Relaxed structures: RuIn3

The outermost plane of In on both faces of a (100) film of RuIn3 was replaced by Ga, Cd or Pb. The film has 16 atoms in its cell. They relaxed, at the in-plane lattice that an earlier step gave it.

A (100) film of RuIn3, about 7 Å thick, relaxed in PBEsol:
16
Lattice="8.4619 0 0 0 5.2722 0 0 0 19.1005" pbc="T T F"
In 4.561 4.835 6.325
In 8.132 4.835 6.325
Ru 2.115 0.352 6.882
In 2.115 2.987 7.29
In 6.346 2.044 7.836
Ru 6.346 4.653 8.289
In 0.473 0.692 8.981
In 3.758 0.692 8.981
In 4.704 3.328 10.12
In 7.989 3.328 10.12
Ru 2.115 2.016 10.812
In 2.115 4.68 11.264
In 6.346 0.351 11.81
Ru 6.346 2.988 12.218
In 0.33 2.199 12.776
In 3.901 2.199 12.776

A (100) film of RuIn3, about 7 Å thick, with Ga for the outermost In, relaxed in PBEsol:
16
Lattice="8.4619 0 0 0 5.2722 0 0 0 19.4518" pbc="T T F"
Ga 4.417 4.816 6.861
Ga 8.276 4.816 6.861
Ru 2.115 0.291 7.019
In 2.115 2.912 7.128
In 6.346 1.991 7.789
Ru 6.346 4.603 8.217
In 0.583 0.83 9.217
In 3.648 0.83 9.217
In 4.814 3.466 10.235
In 7.879 3.466 10.235
Ru 2.115 1.967 11.234
In 2.115 4.628 11.663
In 6.346 0.276 12.324
Ru 6.346 2.927 12.433
Ga 0.186 2.18 12.591
Ga 4.045 2.18 12.591

A (100) film of RuIn3, about 7 Å thick, with Cd for the outermost In, relaxed in PBEsol:
16
Lattice="8.4619 0 0 0 5.2722 0 0 0 19.4518" pbc="T T F"
Cd 4.565 4.523 6.705
Cd 8.128 4.523 6.705
Ru 2.115 0.374 7.067
In 2.115 3.059 7.778
In 6.346 2.203 8.066
Ru 6.346 4.857 8.713
In 0.42 0.774 9.096
In 3.811 0.774 9.096
In 4.651 3.411 10.356
In 8.042 3.411 10.356
Ru 2.115 2.221 10.738
In 2.115 4.84 11.386
In 6.346 0.423 11.674
Ru 6.346 3.011 12.385
Cd 0.334 1.887 12.747
Cd 3.897 1.887 12.747

A (100) film of RuIn3, about 7 Å thick, with Pb for the outermost In, relaxed in PBEsol:
16
Lattice="8.4619 0 0 0 5.2722 0 0 0 19.4518" pbc="T T F"
Pb 4.574 4.716 6.412
Pb 8.119 4.716 6.412
Ru 2.115 0.366 7.107
In 6.346 2.149 7.958
In 2.115 3.05 8.003
Ru 6.346 4.764 8.705
In 0.402 0.664 9.132
In 3.829 0.664 9.132
In 4.633 3.3 10.32
In 8.06 3.3 10.32
Ru 2.115 2.128 10.747
In 6.346 0.414 11.449
In 2.115 4.785 11.494
Ru 6.346 3.002 12.345
Pb 0.343 2.08 13.04
Pb 3.888 2.08 13.04
